Computed properties of Au4AgPd (C2/m)

This crystal was modelled from Au4AgIn (C2/m) by replacing In by Sn, then replacing Sn by Pd.

How was it computed?
Structure relaxed by r2SCAN in the program VASP. Relaxed separately: PBEsol (VASP) and the machine-learned potential PET-MAD-S 1.6.

Computing times, on virtual CPUs of a shared Intel Xeon server
Method | k-points | One run
r2SCAN (VASP) | 9×9×8 | 5.8 min on 2 CPUs
PBEsol (VASP) | 9×9×8 | 3.3 min on 1 CPU
PET-MAD-S 1.6 | n/a | under 1 s on 1 CPU
One run is the wall time to compute the 6-atom cell from scratch, at fixed geometry with those k-points, plus any analysis of its bands, orbitals and charges, which differs between methods.

The density of states is a broadened average over interpolated bands, and can be 20% or more from the value at the Fermi level itself.

What does the calculation predict?
Method | Formation energy (eV/atom) | Volume per atom (Å³) | Bulk modulus (GPa) | Density of states at E_F (states/eV per atom)
r2SCAN | −0.092 | 17.03 | n/a | 0.30
PBEsol | −0.076 | 16.45 | n/a | 0.32
PET-MAD-S 1.6 | −0.067 | 17.26 | 116 | n/a

It has no band gap in r2SCAN, and the states at the Fermi level are mainly Au d and Pd d.

What is known of its stability?
At 0 K, PET-MAD-S 1.6 finds no imaginary vibration in a supercell of 48 atoms.

Where are the atoms?
The crystal is monoclinic (C2/m). Its primitive cell in extended XYZ format, in Å:
6
Lattice="2.4963 -4.3381 -0.022 2.4963 4.3381 -0.022 -1.5295 0 4.732" pbc="T T T"
Ag 0 0 0
Pd 1.732 0 2.344
Au 2.496 -1.425 -0.022
Au 2.496 1.425 -0.022
Au 1.732 -2.891 2.344
Au 1.732 2.891 2.344